Orthorhombic CaB4 from first principles

CaB4 was modelled from MgB4 (Pnma) by replacing Mg by Ca.

How was it computed?
The geometry is from r2SCAN (VASP, 520 eV cutoff) under symmetry constraints. Single-point runs followed with the hybrid HSE06 (VASP). Values from PBEsol (VASP) follow a separate relaxation.

Computing times, on virtual CPUs of a shared Intel Xeon server
Method | k-points | One run
r2SCAN (VASP) | 6×7×4 | not given
r2SCAN (GPAW) | 6×7×4 | 5.2 min on 8 CPUs
PBEsol (VASP) | 6×7×4 | not given
SCAN (VASP) | 6×7×4 | not given
HSE06 (VASP) | 3×4×2 | not given
HSEsol (VASP) | 3×4×2 | not given
One run is the wall time to compute the 20-atom cell from scratch, at fixed geometry with those k-points, plus any analysis of its bands, orbitals and charges, which differs between methods.

The density of states is a broadened average over interpolated bands, and can be 20% or more from the value at the Fermi level itself.

What does the calculation predict?
Property | r2SCAN | HSE06 | PBEsol
Band gap (eV) | 0.03 | 0.27 | 0.00
Formation energy (eV/atom) | −0.381 | n/a | −0.350
Volume per atom (Å³) | 9.87 | n/a | 9.69
Density of states within 0.4 eV of E_F (states/eV per atom) | n/a | n/a | 0.04

What is known of its stability?
At 0 K, the machine-learned potential MACE-MPA-0 finds no imaginary vibration in a supercell of 80 atoms.

Where are the atoms?
The crystal is orthorhombic (Pnma). Its primitive cell in fractional coordinates:
a, b, c = 5.487, 4.384, 8.206 Å; α, β, γ = 90°, 90°, 90°
B 0.5926 0.25 0.1341
B 0.4074 0.75 0.8659
B 0.9074 0.75 0.6341
B 0.0926 0.25 0.3659
B 0.7642 0.25 0.3253
B 0.2358 0.75 0.6747
B 0.7358 0.75 0.8253
B 0.2642 0.25 0.1747
B 0.6126 0.058 0.9279
B 0.3874 0.942 0.0721
B 0.8874 0.942 0.4279
B 0.1126 0.058 0.5721
B 0.1126 0.442 0.5721
B 0.8874 0.558 0.4279
B 0.3874 0.558 0.0721
B 0.6126 0.442 0.9279
Ca 0.5794 0.25 0.6348
Ca 0.4206 0.75 0.3652
Ca 0.9206 0.75 0.1348
Ca 0.0794 0.25 0.8652